Relaxed structures: CuGaSe2

The amount of Pt in CuGaSe2 was varied, by putting it in place of one Cu atom in cells of 40 and 16 atoms. In each cell the atoms and the lattice relaxed.

CuGaSe2 (I-42d), relaxed in vdW-DF3-opt2 (Quantum ESPRESSO):
{"group": "I-42d", "cell": {"a": 5.616, "c": 11.16}, "sites": [["Cu", "4a", 0, 0, 0], ["Ga", "4b", 0, 0, 0.5], ["Se", "8d", 0.2424, 0.75, 0.125]]}

CuGaSe2 (I-42d), relaxed in PBEsol+U (VASP):
{"group": "I-42d", "cell": {"a": 5.583, "c": 11.044}, "sites": [["Cu", "4a", 0, 0, 0], ["Ga", "4b", 0, 0, 0.5], ["Se", "8d", 0.2445, 0.75, 0.125]]}

CuGaSe2 (I-42d), relaxed in HSE03 (our DFT code):
{"group": "I-42d", "cell": {"a": 5.657, "c": 11.121}, "sites": [["Cu", "4a", 0, 0, 0], ["Ga", "4b", 0, 0, 0.5], ["Se", "8d", 0.249, 0.75, 0.625]]}

Pt substituting for Cu in CuGaSe2 (I-42d), 10% Pt, spin-polarized, relaxed in r2SCAN (our DFT code):
{"group": "I-4", "cell": {"a": 12.629, "c": 11.012}, "sites": [["Cu", "2b", 0, 0, 0.5], ["Cu", "8g", 0.1006, 0.6992, 0.9989], ["Cu", "8g", 0.102, 0.2027, 0.247], ["Ga", "2a", 0, 0, 0], ["Ga", "2c", 0, 0.5, 0.25], ["Ga", "8g", 0.0985, 0.7011, 0.5027], ["Ga", "8g", 0.1011, 0.1933, 0.7512], ["Pt", "2d", 0, 0.5, 0.75], ["Se", "8g", 0.0438, 0.8492, 0.375], ["Se", "8g", 0.0497, 0.3505, 0.1222], ["Se", "8g", 0.0519, 0.8499, 0.8756], ["Se", "8g", 0.0542, 0.3444, 0.6277], ["Se", "8g", 0.2484, 0.7489, 0.1251]]}

Pt substituting for Cu in CuGaSe2 (I-42d), 10% Pt, spin-polarized, relaxed in PBEsol (our DFT code) (doubtful):
{"group": "I-4", "cell": {"a": 12.507, "c": 11.054}, "sites": [["Cu", "2b", 0, 0, 0.5], ["Cu", "8g", 0.101, 0.7007, 0.002], ["Cu", "8g", 0.1016, 0.2011, 0.2478], ["Ga", "2a", 0, 0, 0], ["Ga", "2c", 0, 0.5, 0.25], ["Ga", "8g", 0.0983, 0.7011, 0.5008], ["Ga", "8g", 0.0998, 0.1967, 0.7495], ["Pt", "2d", 0, 0.5, 0.75], ["Se", "8g", 0.0432, 0.8512, 0.3742], ["Se", "8g", 0.0488, 0.3479, 0.1237], ["Se", "8g", 0.0537, 0.8481, 0.876], ["Se", "8g", 0.0551, 0.3492, 0.6237], ["Se", "8g", 0.2479, 0.2509, 0.3739]]}

Pt substituting for Cu in CuGaSe2 (I-42d), 10% Pt, spin-polarized, relaxed in HSE06 (our DFT code):
{"group": "I-4", "cell": {"a": 12.731, "c": 11.005}, "sites": [["Cu", "2b", 0, 0, 0.5], ["Cu", "8g", 0.0999, 0.6991, 0.9976], ["Cu", "8g", 0.1018, 0.2031, 0.2475], ["Ga", "2a", 0, 0, 0], ["Ga", "2c", 0, 0.5, 0.25], ["Ga", "8g", 0.0988, 0.7007, 0.5032], ["Ga", "8g", 0.1015, 0.1932, 0.7518], ["Pt", "2d", 0, 0.5, 0.75], ["Se", "8g", 0.0462, 0.848, 0.3754], ["Se", "8g", 0.0499, 0.8513, 0.8752], ["Se", "8g", 0.0505, 0.3525, 0.122], ["Se", "8g", 0.0526, 0.3428, 0.6294], ["Se", "8g", 0.2488, 0.7505, 0.1244]]}

Pt substituting for Cu in CuGaSe2 (I-42d), 10% Pt, spin-polarized, relaxed in HSE03 (our DFT code):
{"group": "I-4", "cell": {"a": 12.74, "c": 11.021}, "sites": [["Cu", "2b", 0, 0, 0.5], ["Cu", "8g", 0.1, 0.6991, 0.9977], ["Cu", "8g", 0.1018, 0.203, 0.2475], ["Ga", "2a", 0, 0, 0], ["Ga", "2c", 0, 0.5, 0.25], ["Ga", "8g", 0.0988, 0.7007, 0.5031], ["Ga", "8g", 0.1015, 0.1932, 0.7517], ["Pt", "2d", 0, 0.5, 0.75], ["Se", "8g", 0.0461, 0.8481, 0.3754], ["Se", "8g", 0.0501, 0.8512, 0.8752], ["Se", "8g", 0.0505, 0.3524, 0.122], ["Se", "8g", 0.0527, 0.3431, 0.6294], ["Se", "8g", 0.2488, 0.7504, 0.1244]]}

Pt substituting for Cu in CuGaSe2 (I-42d), 25% Pt, relaxed in r2SCAN (our DFT code):
16
Lattice="-2.8079 2.8162 5.6023 2.8079 -2.8162 5.6023 5.6138 5.6305 0" pbc="T T T"
Ga 2.807 0 2.808
Pt 0 2.816 2.814
Se 1.443 1.423 4.247
Se 4.216 4.21 4.184
Ga 0.015 -0.015 5.604
Ga 5.6 0.014 5.604
Cu 2.815 2.851 5.597
Cu 2.798 8.411 5.597
Se 4.181 1.453 6.978
Se 1.41 4.234 7.003
Se 7.047 4.177 6.978
Se 4.203 7.028 7.003
Ga 5.614 2.815 8.395
Cu 2.806 5.631 8.393
Se 1.364 1.393 9.849
Se 4.205 4.236 9.786

Pt substituting for Cu in CuGaSe2 (I-42d), 25% Pt, relaxed in PBEsol (our DFT code):
16
Lattice="-2.7892 2.7986 5.6043 2.7892 -2.7986 5.6043 5.5712 5.59 0" pbc="T T T"
Ga 2.787 -0.002 2.811
Pt -0.002 2.797 2.817
Se 4.185 4.155 4.181
Se 1.435 1.44 4.252
Ga 5.558 0.015 5.607
Cu 2.792 2.844 5.6
Ga 5.588 5.571 5.607
Cu 2.776 8.34 5.6
Se 1.454 -1.449 6.977
Se 4.121 1.446 6.977
Se 1.422 4.207 7.006
Se 4.146 6.977 7.006
Ga 5.573 2.793 8.397
Cu 2.784 5.592 8.396
Se 4.172 4.23 9.785
Se 1.35 1.355 9.857

Pt substituting for Cu in CuGaSe2 (I-42d), 25% Pt, relaxed in vdW-DF3-opt2 (Quantum ESPRESSO):
16
Lattice="-2.8127 2.8235 5.6518 2.8127 -2.8235 5.6518 5.6177 5.6393 0" pbc="T T T"
Ga 2.811 -0.002 2.837
Pt -0.002 2.822 2.84
Se 4.219 4.194 4.216
Se 1.446 1.45 4.288
Cu 2.814 2.871 5.647
Cu 2.8 8.411 5.647
Ga 5.604 0.017 5.655
Ga 5.636 5.618 5.655
Se 1.466 -1.464 7.036
Se 4.156 1.46 7.036
Se 1.429 4.245 7.066
Se 4.185 7.037 7.066
Ga 5.62 2.818 8.468
Cu 2.807 5.641 8.468
Se 1.363 1.369 9.94
Se 4.208 4.265 9.868

Pt substituting for Cu in CuGaSe2 (I-42d), 25% Pt, relaxed in PBEsol+U (VASP):
16
Lattice="-2.7875 2.802 5.6063 2.7875 -2.802 5.6063 5.5656 5.5945 0" pbc="T T T"
Ga 2.785 -0.002 2.807
Pt -0.002 2.8 2.812
Se 4.183 4.175 4.185
Se 1.432 1.432 4.252
Ga 0.019 -0.017 5.61
Ga 5.551 0.012 5.61
Cu 2.78 2.862 5.601
Cu 2.781 8.332 5.601
Se 1.45 -1.455 6.976
Se 4.121 1.45 6.976
Se 1.402 4.217 7.012
Se 4.158 6.977 7.012
Ga 5.568 2.795 8.406
Cu 2.78 5.597 8.405
Se 4.165 4.217 9.792
Se 1.351 1.366 9.858
